Computed properties of Mg6GaSb (Pmm2)

This crystal was derived from Ag6GaSb (Pmm2; itself made from Ag3Sn by substitution) by replacing Ag by Mg.

How was it computed?
The geometry is from PBEsol (420 eV cutoff) under symmetry constraints. Values from the machine-learned potential PET-OMAD-S follow a separate relaxation.

Computing times, on virtual CPUs of a shared Intel Xeon (Granite Rapids) server
Method | k-points | One run
PBEsol | 8×7×8 | 3.9 min on 1 CPU
PET-OMAD-S | n/a | under 1 s on 1 CPU
One run is the wall time to compute the 8-atom cell from scratch, at fixed geometry with those k-points, plus any analysis of its bands, orbitals and charges, which differs between methods.

The density of states is a broadened average over interpolated bands, and can be 20% or more from the value at the Fermi level itself.

Where are the atoms?
The crystal is orthorhombic (Pmm2). Its primitive cell in extended XYZ format, in Å:
8
Lattice="5.0719 0 0 0 0 -6.1353 0 5.5408 0" pbc="T T T"
Ga 2.536 3.703 -3.068
Mg 2.536 3.654 0
Mg 0 1.951 -3.068
Mg 0 4.624 -1.586
Mg 2.536 0.882 -1.576
Mg 0 4.624 -4.55
Mg 2.536 0.882 -4.559
Sb 0 1.843 0

What does the calculation predict?
Property | Method and value
Formation energy (eV/atom) | PBEsol gives −0.090, PET-OMAD-S gives −0.095
Volume per atom (Å³) | PBEsol gives 21.55, PET-OMAD-S gives 21.61
Density of states at E_F (states/eV per atom) | PBEsol gives 0.41

It has no band gap in PBEsol.

What is known of its stability?
At 0 K, PET-OMAD-S finds almost no stiffness against one strain.